Relaxed structures: TlSn2Br5

In TlSn2Br5, one Sn atom in 8 was replaced by Ge, In or Sb. All runs used one cell of 32 atoms, in which the atoms and the lattice relaxed.

TlSn2Br5 (Fmmm), relaxed in r2SCAN:
{"group": "Fmmm", "cell": {"a": 11.912, "b": 11.914, "c": 14.607}, "sites": [["Br", "8e", 0.25, 0.25, 0], ["Br", "16m", 0, 0.1624, 0.3629], ["Br", "16n", 0.1625, 0, 0.1372], ["Sn", "8g", 0.1805, 0, 0.5], ["Sn", "8h", 0, 0.1805, 0], ["Tl", "8f", 0.25, 0.25, 0.25]]}

TlSn2Br5 (Fmmm), relaxed in r2SCAN+rVV10:
{"group": "Fmmm", "cell": {"a": 11.728, "b": 11.73, "c": 14.254}, "sites": [["Br", "8e", 0.25, 0.25, 0], ["Br", "16m", 0, 0.1605, 0.3607], ["Br", "16n", 0.1606, 0, 0.1394], ["Sn", "8g", 0.175, 0, 0.5], ["Sn", "8h", 0, 0.175, 0], ["Tl", "8f", 0.25, 0.25, 0.25]]}

Ge substituting for Sn in TlSn2Br5 (Fmmm), 1 in 8, relaxed in r2SCAN:
32
Lattice="-4.2441 4.2234 7.2807 4.2441 -4.2234 7.2807 8.4804 8.438 0" pbc="T T T"
Br 1.323 2.793 1.985
Br 7.051 5.558 1.989
Tl 0.042 0.013 3.636
Tl 4.21 4.154 3.654
Br 2.812 1.328 5.287
Br -1.43 2.887 5.279
Br 9.84 5.648 5.288
Br 1.35 5.681 5.277
Br 5.588 7.01 5.278
Br 7.037 2.819 5.366
Sn 2.861 -1.533 7.273
Br 8.305 0.032 7.273
Ge 6.095 1.479 7.273
Sn 1.628 2.76 7.273
Sn 10.126 2.766 7.273
Br 4.114 4.221 7.273
Br 12.629 4.212 7.273
Sn -1.449 5.799 7.273
Sn 7.114 5.84 7.273
Sn 2.916 6.823 7.273
Br 8.36 8.441 7.273
Sn 5.826 9.931 7.273
Br 7.037 2.819 9.181
Br 2.812 1.328 9.26
Br -1.43 2.887 9.268
Br 9.84 5.648 9.259
Br 1.35 5.681 9.27
Br 5.588 7.01 9.268
Tl 0.042 0.013 10.91
Tl 4.21 4.154 10.893
Br 1.323 2.794 12.562
Br 7.051 5.558 12.557

Ge substituting for Sn in TlSn2Br5 (Fmmm), 1 in 8, relaxed in PBEsol:
32
Lattice="-4.091 4.0703 7.101 4.091 -4.0703 7.101 8.181 8.1388 0" pbc="T T T"
Br 1.258 2.784 1.93
Br 6.855 5.347 1.955
Tl -0.001 0.022 3.544
Tl 4.058 4.009 3.569
Br 2.726 1.253 5.137
Br -1.345 2.801 5.126
Br 1.296 5.39 5.136
Br 9.453 5.394 5.147
Br 5.364 6.795 5.13
Br 6.834 2.717 5.193
Sn 2.79 -1.214 7.094
Br 8.09 0.024 7.094
Ge 5.805 1.342 7.094
Sn 1.418 2.768 7.094
Sn 9.635 2.763 7.094
Br 4.047 4.021 7.094
Br 12.241 4.068 7.094
Sn -1.354 5.435 7.094
Sn 6.947 5.48 7.094
Sn 2.911 6.688 7.094
Br 8.112 8.139 7.094
Sn 5.439 9.537 7.094
Br 6.834 2.717 8.994
Br 9.453 5.394 9.041
Br 2.726 1.253 9.051
Br -1.345 2.801 9.062
Br 1.296 5.39 9.051
Br 5.364 6.795 9.057
Tl -0.001 0.022 10.644
Tl 4.058 4.009 10.619
Br 6.855 5.347 12.233
Br 1.258 2.784 12.258

Ge substituting for Sn in TlSn2Br5 (Fmmm), 1 in 8, relaxed in r2SCAN+rVV10:
32
Lattice="-4.1571 4.1501 7.1043 4.1571 -4.1501 7.1043 8.3066 8.2918 0" pbc="T T T"
Br 1.279 2.789 1.965
Br 6.94 5.449 1.981
Tl 0 0.015 3.549
Tl 4.109 4.093 3.566
Br 2.788 1.285 5.126
Br -1.368 2.843 5.11
Br 1.31 5.533 5.115
Br 9.617 5.512 5.127
Br 5.454 6.92 5.114
Br 6.923 2.783 5.189
Sn 2.805 -1.391 7.097
Br 8.177 0.033 7.097
Ge 5.937 1.442 7.097
Sn 1.537 2.734 7.097
Sn 9.864 2.741 7.097
Br 4.076 4.137 7.097
Br 12.413 4.134 7.097
Sn -1.416 5.623 7.097
Sn 6.988 5.669 7.097
Sn 2.875 6.756 7.097
Br 8.23 8.289 7.097
Sn 5.633 9.754 7.097
Br 6.923 2.783 9.005
Br 2.788 1.285 9.068
Br -1.368 2.843 9.084
Br 1.31 5.533 9.079
Br 9.617 5.512 9.067
Br 5.454 6.92 9.08
Tl 0 0.015 10.645
Tl 4.109 4.093 10.629
Br 1.279 2.789 12.229
Br 6.94 5.449 12.214

In substituting for Sn in TlSn2Br5 (Fmmm), 1 in 8, spin-polarized, relaxed in r2SCAN:
32
Lattice="-4.2192 4.2339 7.278 4.2192 -4.2339 7.278 8.4373 8.4667 0" pbc="T T T"
Br 1.407 2.973 1.968
Br 7.1 5.678 2.01
Tl 4.203 4.239 3.647
Tl 8.401 8.408 3.644
Br 2.947 1.444 5.333
Br 6.946 2.802 5.307
Br -1.406 2.879 5.295
Br 1.331 5.633 5.291
Br 9.762 5.614 5.285
Br 5.655 7.134 5.294
Br 4.236 -4.109 7.289
Sn 2.707 -1.629 7.289
Br 0.031 0.116 7.289
In 5.649 1.421 7.289
Sn 9.842 2.596 7.289
Sn 1.452 2.657 7.289
Br 4.212 4.37 7.289
Sn 6.802 5.598 7.289
Sn -1.599 5.679 7.289
Sn 2.658 6.929 7.289
Br 0.076 8.524 7.289
Sn 5.807 9.865 7.289
Br 2.947 1.444 9.244
Br 6.946 2.802 9.27
Br -1.406 2.879 9.282
Br 1.331 5.633 9.287
Br 9.762 5.614 9.293
Br 5.655 7.134 9.284
Tl 4.203 4.239 10.93
Tl 8.401 8.408 10.933
Br 1.407 2.973 12.609
Br 7.1 5.678 12.568

Sb substituting for Sn in TlSn2Br5 (Fmmm), 1 in 8, relaxed in r2SCAN:
{"group": "Cmm2", "cell": {"a": 12.063, "b": 14.521, "c": 11.978}, "sites": [["Br", "4d", 0.2392, 0.5, 0.4999], ["Br", "4d", 0.2477, 0, 0.997], ["Br", "4e", 0, 0.1332, 0.5779], ["Br", "4e", 0, 0.1377, 0.9095], ["Br", "4e", 0, 0.36, 0.4076], ["Br", "4e", 0, 0.3627, 0.0867], ["Br", "8f", 0.1606, 0.3611, 0.7529], ["Br", "8f", 0.1622, 0.1374, 0.2501], ["Sb", "2a", 0, 0, 0.4323], ["Sn", "2a", 0, 0, 0.0652], ["Sn", "2b", 0, 0.5, 0.5642], ["Sn", "2b", 0, 0.5, 0.9321], ["Sn", "4d", 0.1817, 0.5, 0.2624], ["Sn", "4d", 0.1885, 0, 0.7615], ["Tl", "4c", 0.25, 0.25, 0.0031], ["Tl", "4c", 0.25, 0.25, 0.4917]]}

Sb substituting for Sn in TlSn2Br5 (Fmmm), 1 in 8, relaxed in PBEsol:
{"group": "Cmm2", "cell": {"a": 11.639, "b": 14.179, "c": 11.568}, "sites": [["Br", "4d", 0.2433, 0.5, 0.5028], ["Br", "4d", 0.2489, 0, 0.0007], ["Br", "4e", 0, 0.1348, 0.5814], ["Br", "4e", 0, 0.1382, 0.9064], ["Br", "4e", 0, 0.3605, 0.4051], ["Br", "4e", 0, 0.3625, 0.0898], ["Br", "8f", 0.158, 0.1376, 0.2507], ["Br", "8f", 0.1588, 0.3601, 0.7545], ["Sb", "2a", 0, 0, 0.4229], ["Sn", "2a", 0, 0, 0.0798], ["Sn", "2b", 0, 0.5, 0.5767], ["Sn", "2b", 0, 0.5, 0.9157], ["Sn", "4d", 0.1682, 0.5, 0.2532], ["Sn", "4d", 0.1746, 0, 0.7563], ["Tl", "4c", 0.25, 0.25, 0.0029], ["Tl", "4c", 0.25, 0.25, 0.4934]]}

Sb substituting for Sn in TlSn2Br5 (Fmmm), 1 in 8, relaxed in r2SCAN+rVV10:
{"group": "Cmm2", "cell": {"a": 11.855, "b": 14.177, "c": 11.76}, "sites": [["Br", "4d", 0.2411, 0.5, 0.5019], ["Br", "4d", 0.2487, 0, 0.9991], ["Br", "4e", 0, 0.1358, 0.5812], ["Br", "4e", 0, 0.1396, 0.907], ["Br", "4e", 0, 0.3583, 0.4059], ["Br", "4e", 0, 0.3605, 0.0888], ["Br", "8f", 0.1588, 0.3585, 0.7533], ["Br", "8f", 0.1595, 0.1395, 0.2503], ["Sb", "2a", 0, 0, 0.4298], ["Sn", "2a", 0, 0, 0.0705], ["Sn", "2b", 0, 0.5, 0.5689], ["Sn", "2b", 0, 0.5, 0.9261], ["Sn", "4d", 0.1772, 0.5, 0.2566], ["Sn", "4d", 0.1837, 0, 0.757], ["Tl", "4c", 0.25, 0.25, 0.0029], ["Tl", "4c", 0.25, 0.25, 0.4948]]}
